Relaxed structures: ZrO2

Hydrostatic pressure was applied to ZrO2. The atoms and the lattice relaxed at each pressure.

ZrO2 (P42/nmc), at 2 GPa, relaxed in PBE (VASP):
{"group": "P4_2/nmc", "origin": 2, "cell": {"a": 3.612, "c": 5.247}, "sites": [["O", "4d", 0.25, 0.25, 0.0536], ["Zr", "2b", 0.25, 0.75, 0.75]]}

ZrO2 (P42/nmc), at 4 GPa, relaxed in PBE (VASP):
{"group": "P4_2/nmc", "origin": 2, "cell": {"a": 3.602, "c": 5.217}, "sites": [["O", "4d", 0.25, 0.25, 0.051], ["Zr", "2b", 0.25, 0.75, 0.75]]}

ZrO2 (P42/nmc), at 6 GPa, relaxed in PBE (VASP):
{"group": "P4_2/nmc", "origin": 2, "cell": {"a": 3.592, "c": 5.19}, "sites": [["O", "4d", 0.25, 0.25, 0.0486], ["Zr", "2b", 0.25, 0.75, 0.75]]}
